Relaxed structures: Ta4Co5Sb5

In Ta4Co5Sb5, one Co atom in 10 (7-fold site) was replaced by Fe, Ni or Pd. All runs used one cell of 28 atoms, in which the atoms and the lattice relaxed.

Ta4Co5Sb5 (I-4), relaxed in r2SCAN:
{"group": "I-4", "cell": {"a": 9.261, "c": 5.913}, "sites": [["Co", "2d", 0, 0.5, 0.75], ["Co", "8g", 0.108, 0.2132, 0.228], ["Sb", "2a", 0, 0, 0], ["Sb", "8g", 0.0913, 0.7178, 0.5056], ["Ta", "8g", 0.0965, 0.699, 0.0046]]}

Ta4Co5Sb5 (I-4), relaxed in PBEsol:
{"group": "I-4", "cell": {"a": 9.216, "c": 5.885}, "sites": [["Co", "2c", 0, 0.5, 0.25], ["Co", "8g", 0.108, 0.787, 0.728], ["Sb", "2b", 0, 0, 0.5], ["Sb", "8g", 0.0909, 0.2813, 0.0056], ["Ta", "8g", 0.0964, 0.3014, 0.5044]]}

Ta4Co5Sb5 (I-4), relaxed in r2SCAN+rVV10:
{"group": "I-4", "cell": {"a": 9.232, "c": 5.895}, "sites": [["Co", "2c", 0, 0.5, 0.25], ["Co", "8g", 0.108, 0.7869, 0.7282], ["Sb", "2b", 0, 0, 0.5], ["Sb", "8g", 0.0912, 0.2817, 0.0054], ["Ta", "8g", 0.0963, 0.3012, 0.5045]]}

Fe substituting for Co (7-fold site) in Ta4Co5Sb5 (I-4), 1 in 10, spin-polarized, relaxed in r2SCAN:
28
Lattice="4.6216 4.6374 -2.9753 -4.6456 4.6548 2.9651 9.2399 -0.0304 5.8978" pbc="T T T"
Sb 2.646 3.777 -1.535
Co 3.617 1.969 -0.124
Co 7.276 3.615 0.108
Fe 1.855 5.59 0.067
Ta 2.756 3.725 1.442
Ta 6.455 5.52 1.435
Sb 2.004 0.835 1.45
Ta -0.913 1.843 1.502
Sb 5.465 2.617 1.499
Sb 9.244 4.627 1.453
Sb 3.744 6.632 1.494
Ta 0.861 7.433 1.492
Sb -0.025 4.633 1.571
Co 0.98 2.638 2.843
Co 8.243 6.612 2.801
Co 4.613 4.633 2.946
Co 6.595 0.989 3.069
Sb 8.404 2.008 4.449
Ta 5.514 2.785 4.442
Sb 2.6 3.785 4.396
Sb 6.628 5.484 4.386
Ta 3.711 6.483 4.446
Sb 10.083 7.292 4.426
Ta 7.382 8.382 4.374
Co 5.604 7.297 5.764
Co 9.242 -0.019 5.888
Co 7.282 3.635 6.024
Ta 6.443 5.531 7.347

Fe substituting for Co (7-fold site) in Ta4Co5Sb5 (I-4), 1 in 10, spin-polarized, relaxed in PBEsol:
28
Lattice="4.5948 4.6118 -2.958 -4.6188 4.6308 2.9502 9.1906 -0.0289 5.8722" pbc="T T T"
Sb 2.614 3.763 -1.52
Co 3.596 1.957 -0.126
Co 7.238 3.597 0.11
Fe 1.858 5.568 0.079
Sb 2.001 0.829 1.444
Ta 2.745 3.714 1.437
Sb 9.193 4.601 1.45
Ta 6.415 5.489 1.433
Ta -0.908 1.829 1.498
Sb 5.43 2.594 1.494
Sb 3.72 6.604 1.485
Ta 0.855 7.396 1.484
Sb -0.019 4.61 1.557
Co 0.974 2.627 2.83
Co 8.2 6.573 2.792
Co 4.588 4.61 2.935
Co 6.556 0.984 3.056
Sb 8.361 2.003 4.431
Ta 5.484 2.774 4.422
Sb 2.577 3.768 4.377
Sb 6.599 5.453 4.368
Ta 3.692 6.446 4.424
Sb 10.029 7.239 4.414
Ta 7.347 8.338 4.36
Co 5.573 7.262 5.74
Co 9.191 -0.02 5.862
Co 7.249 3.618 5.996
Ta 6.407 5.501 7.317

Fe substituting for Co (7-fold site) in Ta4Co5Sb5 (I-4), 1 in 10, spin-polarized, relaxed in r2SCAN+rVV10:
28
Lattice="4.6059 4.6221 -2.9664 -4.6304 4.6403 2.9564 9.209 -0.0309 5.8801" pbc="T T T"
Sb 2.632 3.765 -1.529
Co 3.605 1.962 -0.123
Co 7.253 3.604 0.107
Fe 1.846 5.571 0.067
Sb 2.003 0.832 1.447
Ta 2.748 3.715 1.438
Sb 9.213 4.611 1.449
Ta 6.431 5.5 1.432
Ta -0.909 1.836 1.497
Sb 5.445 2.603 1.494
Sb 3.731 6.615 1.488
Ta 0.856 7.41 1.486
Sb -0.025 4.618 1.569
Co 0.976 2.63 2.835
Co 8.216 6.588 2.793
Co 4.597 4.618 2.938
Co 6.571 0.985 3.059
Sb 8.377 2.006 4.435
Ta 5.494 2.777 4.428
Sb 2.585 3.773 4.384
Sb 6.611 5.466 4.373
Ta 3.699 6.46 4.431
Sb 10.048 7.263 4.412
Ta 7.358 8.356 4.362
Co 5.584 7.275 5.748
Co 9.211 -0.02 5.871
Co 7.261 3.624 6.005
Ta 6.42 5.512 7.326

Ni substituting for Co (7-fold site) in Ta4Co5Sb5 (I-4), 1 in 10, relaxed in r2SCAN:
28
Lattice="4.6308 4.6362 -2.9669 -4.6389 4.6403 2.9608 9.2551 -0.012 5.905" pbc="T T T"
Sb 2.615 3.79 -1.526
Co 3.633 1.987 -0.128
Co 0.004 0.009 0.005
Co 7.281 3.624 0.111
Ni 1.927 5.623 0.102
Sb 2.027 0.836 1.442
Ta 6.472 5.522 1.443
Ta -0.881 1.849 1.478
Sb 5.481 2.612 1.511
Ta 2.783 3.709 1.463
Sb -0.008 4.639 1.512
Sb 9.256 4.629 1.463
Sb 3.777 6.647 1.497
Ta 0.872 7.449 1.512
Co 1.001 2.653 2.821
Co 8.254 6.607 2.813
Co 4.618 4.629 2.945
Co 6.598 0.994 3.081
Sb 2.604 3.788 4.406
Sb 6.64 5.475 4.392
Sb 10.094 7.268 4.447
Ta 7.403 8.373 4.394
Sb 8.411 2.014 4.451
Ta 5.52 2.786 4.455
Ta 3.726 6.475 4.453
Co 5.62 7.29 5.774
Co 7.29 3.627 6.043
Ta 6.46 5.531 7.357

Ni substituting for Co (7-fold site) in Ta4Co5Sb5 (I-4), 1 in 10, relaxed in PBEsol:
28
Lattice="4.608 4.6131 -2.9526 -4.6154 4.6167 2.9467 9.2093 -0.0112 5.8772" pbc="T T T"
Sb 2.595 3.773 -1.519
Co 3.615 1.974 -0.128
Co 0.004 0.008 0.004
Co 7.247 3.606 0.111
Ni 1.917 5.594 0.103
Sb 2.025 0.829 1.435
Ta 6.436 5.493 1.438
Ta -0.876 1.836 1.471
Sb 5.45 2.59 1.503
Ta 2.773 3.694 1.457
Sb -0.009 4.615 1.507
Sb 9.211 4.606 1.456
Sb 3.761 6.623 1.49
Ta 0.868 7.414 1.502
Co 0.995 2.641 2.808
Co 8.214 6.571 2.8
Co 4.595 4.606 2.931
Co 6.564 0.99 3.067
Sb 8.372 2.014 4.43
Ta 5.491 2.777 4.432
Sb 2.582 3.772 4.385
Sb 6.617 5.446 4.371
Ta 3.709 6.44 4.43
Sb 10.042 7.223 4.426
Ta 7.37 8.333 4.375
Co 5.592 7.256 5.746
Co 7.256 3.61 6.015
Ta 6.425 5.502 7.324

Ni substituting for Co (7-fold site) in Ta4Co5Sb5 (I-4), 1 in 10, relaxed in r2SCAN+rVV10:
28
Lattice="4.6157 4.6211 -2.9579 -4.6236 4.6251 2.9517 9.2249 -0.0118 5.887" pbc="T T T"
Sb 2.601 3.778 -1.52
Co 3.622 1.978 -0.127
Co 0.004 0.009 0.005
Co 7.259 3.613 0.11
Ni 1.919 5.604 0.101
Sb 2.025 0.832 1.439
Ta 6.449 5.503 1.439
Ta -0.878 1.841 1.473
Sb 5.462 2.598 1.505
Ta 2.776 3.699 1.459
Sb -0.008 4.623 1.508
Sb 9.226 4.614 1.459
Sb 3.765 6.631 1.491
Ta 0.869 7.426 1.506
Co 0.996 2.646 2.813
Co 8.228 6.583 2.805
Co 4.602 4.614 2.936
Co 6.575 0.991 3.071
Sb 8.384 2.013 4.436
Ta 5.501 2.779 4.44
Sb 2.59 3.776 4.393
Sb 6.624 5.457 4.38
Ta 3.715 6.453 4.438
Sb 10.061 7.238 4.433
Ta 7.381 8.347 4.382
Co 5.601 7.268 5.757
Co 7.268 3.616 6.024
Ta 6.438 5.511 7.336

Pd substituting for Co (7-fold site) in Ta4Co5Sb5 (I-4), 1 in 10, relaxed in r2SCAN:
28
Lattice="4.6425 4.6579 -2.9985 -4.6748 4.6809 2.9838 9.2715 -0.0417 5.9105" pbc="T T T"
Sb 2.663 3.757 -1.592
Co 3.633 1.986 -0.119
Co 0.005 0.024 -0.003
Co 7.287 3.634 0.094
Pd 1.889 5.641 0.079
Sb 2.02 0.831 1.447
Ta -0.865 1.869 1.448
Ta 6.479 5.538 1.432
Sb 5.498 2.617 1.509
Ta 2.794 3.671 1.496
Sb 9.272 4.638 1.453
Sb 3.825 6.711 1.534
Ta 0.828 7.526 1.541
Sb -0.072 4.648 1.604
Co 0.995 2.651 2.835
Co 8.247 6.632 2.783
Co 4.616 4.631 2.948
Co 6.611 0.981 3.074
Sb 8.426 2.012 4.44
Ta 5.522 2.783 4.448
Sb 2.602 3.803 4.418
Sb 6.643 5.49 4.388
Sb 10.071 7.362 4.395
Ta 7.377 8.408 4.366
Ta 3.71 6.503 4.459
Co 5.605 7.308 5.761
Co 7.292 3.629 6.041
Ta 6.442 5.549 7.36

Pd substituting for Co (7-fold site) in Ta4Co5Sb5 (I-4), 1 in 10, relaxed in PBEsol:
28
Lattice="4.6184 4.6341 -2.9843 -4.6512 4.6575 2.9696 9.2228 -0.0422 5.8806" pbc="T T T"
Sb 2.641 3.741 -1.583
Co 3.614 1.974 -0.119
Co 0.005 0.023 -0.004
Co 7.252 3.615 0.093
Pd 1.876 5.612 0.081
Sb 2.019 0.824 1.44
Ta -0.86 1.855 1.44
Sb 9.223 4.614 1.445
Ta 6.44 5.506 1.425
Sb 5.466 2.594 1.5
Ta 2.782 3.655 1.489
Sb 3.804 6.685 1.524
Ta 0.821 7.491 1.53
Sb -0.072 4.624 1.602
Co 0.988 2.638 2.823
Co 8.205 6.596 2.767
Co 4.591 4.609 2.933
Co 6.575 0.976 3.058
Ta 7.341 8.367 4.345
Sb 8.385 2.011 4.416
Ta 5.492 2.772 4.423
Sb 2.578 3.786 4.396
Sb 6.618 5.459 4.365
Ta 3.691 6.466 4.434
Sb 10.016 7.317 4.371
Co 5.574 7.273 5.731
Co 7.257 3.612 6.011
Ta 6.404 5.519 7.325

Pd substituting for Co (7-fold site) in Ta4Co5Sb5 (I-4), 1 in 10, relaxed in r2SCAN+rVV10:
28
Lattice="4.6265 4.6425 -2.9897 -4.6597 4.6662 2.9749 9.2397 -0.0427 5.8917" pbc="T T T"
Sb 2.65 3.746 -1.586
Co 3.621 1.978 -0.118
Co 0.005 0.024 -0.004
Co 7.264 3.622 0.092
Pd 1.879 5.621 0.078
Sb 2.018 0.827 1.444
Ta -0.862 1.861 1.443
Sb 9.24 4.622 1.449
Ta 6.454 5.518 1.428
Sb 5.478 2.602 1.502
Ta 2.785 3.661 1.491
Sb 3.81 6.694 1.527
Ta 0.824 7.503 1.534
Sb -0.073 4.632 1.602
Co 0.99 2.643 2.828
Co 8.219 6.608 2.774
Co 4.599 4.616 2.938
Co 6.587 0.977 3.063
Sb 8.398 2.011 4.425
Ta 5.502 2.775 4.432
Sb 2.587 3.791 4.405
Sb 6.626 5.471 4.375
Ta 3.698 6.48 4.443
Sb 10.035 7.333 4.379
Ta 7.352 8.382 4.352
Co 5.584 7.286 5.743
Co 7.269 3.618 6.021
Ta 6.417 5.529 7.338
